Relaxed structures: RuCo2PtAl4

One point defect at a time was put into strained RuCo2PtAl4: Al-on-Pt antisite; Co-on-Pt antisite. The perfect cell has 32 atoms. Its lattice was held, and the atoms relaxed.

RuCo2PtAl4 (Cmmm), under -1.5% of biaxial strain in the (001) plane ({100} on the underlying tetragonal axes), relaxed in PBEsol (VASP):
{"group": "Cmmm", "cell": {"a": 5.695, "b": 11.335, "c": 3.046}, "sites": [["Al", "8p", 0.2411, 0.1322, 0], ["Co", "4j", 0, 0.2549, 0.5], ["Pt", "2c", 0, 0.5, 0.5], ["Ru", "2d", 0, 0, 0.5]]}

A neutral Al-on-Pt antisite in RuCo2PtAl4 (Cmmm), under -1.5% of biaxial strain in the (001) plane ({100} on the underlying tetragonal axes), 32-atom cell, relaxed in PBEsol (VASP):
{"group": "C2/m", "cell": {"a": 8.339, "b": 11.335, "c": 8.339, "beta": 93.86}, "sites": [["Al", "2d", 0, 0.5, 0.5], ["Al", "8j", 0.0017, 0.3642, 0.239], ["Al", "8j", 0.0081, 0.1318, 0.2547], ["Al", "8j", 0.2379, 0.1357, 0.4998], ["Al", "8j", 0.2456, 0.3679, 0.9938], ["Co", "4g", 0, 0.2433, 0], ["Co", "4h", 0, 0.2633, 0.5], ["Co", "8j", 0.2454, 0.247, 0.7505], ["Pt", "2a", 0, 0, 0], ["Pt", "4i", 0.2485, 0, 0.7504], ["Ru", "2b", 0, 0.5, 0], ["Ru", "2c", 0, 0, 0.5], ["Ru", "4i", 0.2383, 0.5, 0.7389]]}

A neutral Co-on-Pt antisite in RuCo2PtAl4 (Cmmm), under -1.5% of biaxial strain in the (001) plane ({100} on the underlying tetragonal axes), 32-atom cell, relaxed in PBEsol (VASP):
{"group": "C2/m", "cell": {"a": 8.339, "b": 11.335, "c": 8.339, "beta": 93.86}, "sites": [["Al", "8j", 0.0042, 0.1324, 0.2547], ["Al", "8j", 0.0053, 0.3712, 0.7466], ["Al", "8j", 0.2452, 0.368, 0.9954], ["Al", "8j", 0.2466, 0.3708, 0.505], ["Co", "2d", 0, 0.5, 0.5], ["Co", "4g", 0, 0.2464, 0], ["Co", "4h", 0, 0.253, 0.5], ["Co", "8j", 0.2494, 0.2551, 0.2505], ["Pt", "2a", 0, 0, 0], ["Pt", "4i", 0.2484, 0.5, 0.2516], ["Ru", "2b", 0, 0.5, 0], ["Ru", "2c", 0, 0, 0.5], ["Ru", "4i", 0.2499, 0, 0.2502]]}
